Relaxed structures: HfSiO4

The amount of Al in HfSiO4 was varied, by putting it in place of one Si atom in cells of 36 and 24 atoms. In each cell the atoms and the lattice relaxed.

Al substituting for Si in HfSiO4 (I41/amd), 16.7% Al, spin-polarized, relaxed in r2SCAN (VASP):
{"group": "I-4m2", "cell": {"a": 6.568, "c": 18.05}, "sites": [["Al", "2b", 0, 0, 0.5], ["Hf", "2a", 0, 0, 0], ["Hf", "2d", 0, 0.5, 0.75], ["Hf", "4e", 0, 0, 0.3345], ["Hf", "4f", 0, 0.5, 0.0863], ["O", "8i", 0, 0.1843, 0.1072], ["O", "8i", 0, 0.1861, 0.7732], ["O", "8i", 0, 0.1911, 0.4347], ["O", "8i", 0, 0.3141, 0.3086], ["O", "8i", 0, 0.3143, 0.9771], ["O", "8i", 0, 0.3159, 0.6431], ["Si", "2c", 0, 0.5, 0.25], ["Si", "4e", 0, 0, 0.1673], ["Si", "4f", 0, 0.5, 0.5825]]}

Al substituting for Si in HfSiO4 (I41/amd), 16.7% Al, spin-polarized, relaxed in PBEsol (VASP):
{"group": "I-4m2", "cell": {"a": 6.57, "c": 18.041}, "sites": [["Al", "2b", 0, 0, 0.5], ["Hf", "2a", 0, 0, 0], ["Hf", "2d", 0, 0.5, 0.75], ["Hf", "4e", 0, 0, 0.3349], ["Hf", "4f", 0, 0.5, 0.0862], ["O", "8i", 0, 0.1843, 0.1065], ["O", "8i", 0, 0.1863, 0.7726], ["O", "8i", 0, 0.1915, 0.4342], ["O", "8i", 0, 0.3138, 0.3091], ["O", "8i", 0, 0.314, 0.9776], ["O", "8i", 0, 0.316, 0.6438], ["Si", "2c", 0, 0.5, 0.25], ["Si", "4e", 0, 0, 0.1674], ["Si", "4f", 0, 0.5, 0.5825]]}

Al substituting for Si in HfSiO4 (I41/amd), 25% Al, spin-polarized, relaxed in r2SCAN (VASP):
{"group": "P-4m2", "cell": {"a": 6.577, "c": 6.037}, "sites": [["Al", "1b", 0.5, 0.5, 0], ["Hf", "1a", 0, 0, 0], ["Hf", "1c", 0.5, 0.5, 0.5], ["Hf", "2g", 0, 0.5, 0.2624], ["O", "4j", 0, 0.1844, 0.3216], ["O", "4j", 0, 0.314, 0.9368], ["O", "4k", 0.1843, 0.5, 0.581], ["O", "4k", 0.3082, 0.5, 0.197], ["Si", "1d", 0, 0, 0.5], ["Si", "2g", 0, 0.5, 0.7602]]}

Al substituting for Si in HfSiO4 (I41/amd), 25% Al, spin-polarized, relaxed in PBEsol (VASP):
{"group": "P-4m2", "cell": {"a": 6.579, "c": 6.035}, "sites": [["Al", "1b", 0.5, 0.5, 0], ["Hf", "1a", 0, 0, 0], ["Hf", "1c", 0.5, 0.5, 0.5], ["Hf", "2g", 0, 0.5, 0.2623], ["O", "4j", 0, 0.1844, 0.3196], ["O", "4j", 0, 0.3139, 0.9389], ["O", "4k", 0.1843, 0.5, 0.5795], ["O", "4k", 0.308, 0.5, 0.1987], ["Si", "1d", 0, 0, 0.5], ["Si", "2g", 0, 0.5, 0.7604]]}
